Relaxed structures: HfTiNiSi3

In HfTiNiSi3, every Ti atom was replaced by Zr, Nb or Ta. Each began in the structure of HfTiNiSi3, and the atoms and the lattice relaxed within its symmetry.

HfTiNiSi3 (Amm2), relaxed in vdW-DF3-opt2 (Quantum ESPRESSO):
{"group": "Amm2", "cell": {"a": 3.595, "b": 3.731, "c": 13.29}, "sites": [["Hf", "2a", 0, 0, 0.0992], ["Ni", "2a", 0, 0, 0.4278], ["Si", "2a", 0, 0, 0.7636], ["Si", "2b", 0.5, 0, 0.2632], ["Si", "2b", 0.5, 0, 0.5401], ["Ti", "2b", 0.5, 0, 0.9061]]}

HfTiNiSi3 (Amm2), relaxed in LDA (VASP):
{"group": "Amm2", "cell": {"a": 3.553, "b": 3.693, "c": 13.074}, "sites": [["Hf", "2a", 0, 0, 0.0988], ["Ni", "2a", 0, 0, 0.4257], ["Si", "2a", 0, 0, 0.7643], ["Si", "2b", 0.5, 0, 0.264], ["Si", "2b", 0.5, 0, 0.5403], ["Ti", "2b", 0.5, 0, 0.9068]]}

HfTiNiSi3 (Amm2), relaxed in HSE12s (our DFT code):
{"group": "Amm2", "cell": {"a": 3.603, "b": 3.702, "c": 13.36}, "sites": [["Hf", "2a", 0, 0, 0.0999], ["Ni", "2a", 0, 0, 0.43], ["Si", "2a", 0, 0, 0.7645], ["Si", "2b", 0.5, 0, 0.2638], ["Si", "2b", 0.5, 0, 0.5363], ["Ti", "2b", 0.5, 0, 0.9054]]}

HfTiNiSi3 (Amm2), relaxed in HSE06 (our DFT code):
{"group": "Amm2", "cell": {"a": 3.611, "b": 3.704, "c": 13.33}, "sites": [["Hf", "2a", 0, 0, 0.0998], ["Ni", "2a", 0, 0, 0.4283], ["Si", "2a", 0, 0, 0.7652], ["Si", "2b", 0.5, 0, 0.2638], ["Si", "2b", 0.5, 0, 0.537], ["Ti", "2b", 0.5, 0, 0.906]]}

HfZrNiSi3 (Amm2), relaxed in PBEsol (our DFT code):
{"group": "Amm2", "cell": {"a": 3.629, "b": 3.736, "c": 14.019}, "sites": [["Hf", "2a", 0, 0, 0.1007], ["Ni", "2a", 0, 0, 0.4462], ["Si", "2a", 0, 0, 0.7505], ["Si", "2b", 0.5, 0, 0.2528], ["Si", "2b", 0.5, 0, 0.5473], ["Zr", "2b", 0.5, 0, 0.9025]]}

HfZrNiSi3 (Amm2), relaxed in vdW-DF3-opt2 (Quantum ESPRESSO):
{"group": "Amm2", "cell": {"a": 3.662, "b": 3.735, "c": 14.173}, "sites": [["Hf", "2a", 0, 0, 0.1009], ["Ni", "2a", 0, 0, 0.4479], ["Si", "2a", 0, 0, 0.7505], ["Si", "2b", 0.5, 0, 0.252], ["Si", "2b", 0.5, 0, 0.5469], ["Zr", "2b", 0.5, 0, 0.9017]]}

HfZrNiSi3 (Amm2), relaxed in LDA (VASP):
{"group": "Amm2", "cell": {"a": 3.615, "b": 3.7, "c": 13.976}, "sites": [["Hf", "2a", 0, 0, 0.1006], ["Ni", "2a", 0, 0, 0.4472], ["Si", "2a", 0, 0, 0.7503], ["Si", "2b", 0.5, 0, 0.2522], ["Si", "2b", 0.5, 0, 0.5475], ["Zr", "2b", 0.5, 0, 0.9022]]}

HfZrNiSi3 (Amm2), relaxed in HSE06 (our DFT code):
{"group": "Amm2", "cell": {"a": 3.68, "b": 3.722, "c": 14.207}, "sites": [["Hf", "2a", 0, 0, 0.1016], ["Ni", "2a", 0, 0, 0.4494], ["Si", "2a", 0, 0, 0.7514], ["Si", "2b", 0.5, 0, 0.2524], ["Si", "2b", 0.5, 0, 0.5438], ["Zr", "2b", 0.5, 0, 0.9015]]}

HfNbNiSi3 (Amm2), relaxed in PBEsol (our DFT code):
{"group": "Amm2", "cell": {"a": 3.625, "b": 3.712, "c": 13.371}, "sites": [["Hf", "2a", 0, 0, 0.0989], ["Nb", "2b", 0.5, 0, 0.9021], ["Ni", "2a", 0, 0, 0.438], ["Si", "2a", 0, 0, 0.7603], ["Si", "2b", 0.5, 0, 0.2582], ["Si", "2b", 0.5, 0, 0.5425]]}

HfNbNiSi3 (Amm2), relaxed in vdW-DF3-opt2 (Quantum ESPRESSO):
{"group": "Amm2", "cell": {"a": 3.649, "b": 3.727, "c": 13.47}, "sites": [["Hf", "2a", 0, 0, 0.099], ["Nb", "2b", 0.5, 0, 0.9019], ["Ni", "2a", 0, 0, 0.4389], ["Si", "2a", 0, 0, 0.7603], ["Si", "2b", 0.5, 0, 0.2578], ["Si", "2b", 0.5, 0, 0.5422]]}

HfNbNiSi3 (Amm2), relaxed in LDA (VASP):
{"group": "Amm2", "cell": {"a": 3.611, "b": 3.694, "c": 13.308}, "sites": [["Hf", "2a", 0, 0, 0.0986], ["Nb", "2b", 0.5, 0, 0.9021], ["Ni", "2a", 0, 0, 0.439], ["Si", "2a", 0, 0, 0.7598], ["Si", "2b", 0.5, 0, 0.2576], ["Si", "2b", 0.5, 0, 0.5428]]}

HfNbNiSi3 (Amm2), relaxed in HSE06 (our DFT code):
{"group": "Amm2", "cell": {"a": 3.632, "b": 3.755, "c": 13.403}, "sites": [["Hf", "2a", 0, 0, 0.099], ["Nb", "2b", 0.5, 0, 0.9022], ["Ni", "2a", 0, 0, 0.4382], ["Si", "2a", 0, 0, 0.7618], ["Si", "2b", 0.5, 0, 0.2593], ["Si", "2b", 0.5, 0, 0.5394]]}

HfTaNiSi3 (Amm2), relaxed in PBEsol (our DFT code):
{"group": "Amm2", "cell": {"a": 3.611, "b": 3.716, "c": 13.375}, "sites": [["Hf", "2a", 0, 0, 0.0989], ["Ni", "2a", 0, 0, 0.4379], ["Si", "2a", 0, 0, 0.7598], ["Si", "2b", 0.5, 0, 0.2583], ["Si", "2b", 0.5, 0, 0.5426], ["Ta", "2b", 0.5, 0, 0.9025]]}

HfTaNiSi3 (Amm2), relaxed in vdW-DF3-opt2 (Quantum ESPRESSO):
{"group": "Amm2", "cell": {"a": 3.637, "b": 3.728, "c": 13.469}, "sites": [["Hf", "2a", 0, 0, 0.0991], ["Ni", "2a", 0, 0, 0.4386], ["Si", "2a", 0, 0, 0.7599], ["Si", "2b", 0.5, 0, 0.2579], ["Si", "2b", 0.5, 0, 0.5422], ["Ta", "2b", 0.5, 0, 0.9022]]}

HfTaNiSi3 (Amm2), relaxed in LDA (VASP):
{"group": "Amm2", "cell": {"a": 3.594, "b": 3.694, "c": 13.303}, "sites": [["Hf", "2a", 0, 0, 0.0987], ["Ni", "2a", 0, 0, 0.4382], ["Si", "2a", 0, 0, 0.7597], ["Si", "2b", 0.5, 0, 0.258], ["Si", "2b", 0.5, 0, 0.5427], ["Ta", "2b", 0.5, 0, 0.9026]]}

HfTaNiSi3 (Amm2), relaxed in HSE12s (our DFT code):
{"group": "Amm2", "cell": {"a": 3.62, "b": 3.752, "c": 13.419}, "sites": [["Hf", "2a", 0, 0, 0.0992], ["Ni", "2a", 0, 0, 0.4383], ["Si", "2a", 0, 0, 0.7614], ["Si", "2b", 0.5, 0, 0.2594], ["Si", "2b", 0.5, 0, 0.539], ["Ta", "2b", 0.5, 0, 0.9027]]}

HfTaNiSi3 (Amm2), relaxed in HSE06 (our DFT code):
{"group": "Amm2", "cell": {"a": 3.624, "b": 3.754, "c": 13.422}, "sites": [["Hf", "2a", 0, 0, 0.0991], ["Ni", "2a", 0, 0, 0.4385], ["Si", "2a", 0, 0, 0.7612], ["Si", "2b", 0.5, 0, 0.2591], ["Si", "2b", 0.5, 0, 0.5396], ["Ta", "2b", 0.5, 0, 0.9026]]}

HfZrNiSi3 (Amm2), held on the lattice of HfTiNiSi3, relaxed in r2SCAN (our DFT code):
{"group": "Amm2", "cell": {"a": 3.587, "b": 3.719, "c": 13.346}, "sites": [["Hf", "2a", 0, 0, 0.0993], ["Ni", "2a", 0, 0, 0.4409], ["Si", "2a", 0, 0, 0.7508], ["Si", "2b", 0.5, 0, 0.2541], ["Si", "2b", 0.5, 0, 0.5507], ["Zr", "2b", 0.5, 0, 0.9042]]}

HfZrNiSi3 (Amm2), held on the lattice of HfTiNiSi3, relaxed in PBEsol (our DFT code):
{"group": "Amm2", "cell": {"a": 3.57, "b": 3.719, "c": 13.166}, "sites": [["Hf", "2a", 0, 0, 0.0983], ["Ni", "2a", 0, 0, 0.4386], ["Si", "2a", 0, 0, 0.7508], ["Si", "2b", 0.5, 0, 0.2546], ["Si", "2b", 0.5, 0, 0.5528], ["Zr", "2b", 0.5, 0, 0.9048]]}

HfZrNiSi3 (Amm2), held on the lattice of HfTiNiSi3, relaxed in vdW-DF3-opt2 (Quantum ESPRESSO):
{"group": "Amm2", "cell": {"a": 3.595, "b": 3.731, "c": 13.29}, "sites": [["Hf", "2a", 0, 0, 0.0985], ["Ni", "2a", 0, 0, 0.44], ["Si", "2a", 0, 0, 0.7508], ["Si", "2b", 0.5, 0, 0.2542], ["Si", "2b", 0.5, 0, 0.5522], ["Zr", "2b", 0.5, 0, 0.9043]]}

HfZrNiSi3 (Amm2), held on the lattice of HfTiNiSi3, relaxed in LDA (VASP):
{"group": "Amm2", "cell": {"a": 3.553, "b": 3.693, "c": 13.076}, "sites": [["Hf", "2a", 0, 0, 0.098], ["Ni", "2a", 0, 0, 0.4389], ["Si", "2a", 0, 0, 0.7508], ["Si", "2b", 0.5, 0, 0.2544], ["Si", "2b", 0.5, 0, 0.5531], ["Zr", "2b", 0.5, 0, 0.9048]]}

HfZrNiSi3 (Amm2), held on the lattice of HfTiNiSi3, relaxed in HSE06 (our DFT code):
{"group": "Amm2", "cell": {"a": 3.606, "b": 3.707, "c": 13.338}, "sites": [["Hf", "2a", 0, 0, 0.0991], ["Ni", "2a", 0, 0, 0.4417], ["Si", "2a", 0, 0, 0.7517], ["Si", "2b", 0.5, 0, 0.254], ["Si", "2b", 0.5, 0, 0.5496], ["Zr", "2b", 0.5, 0, 0.904]]}
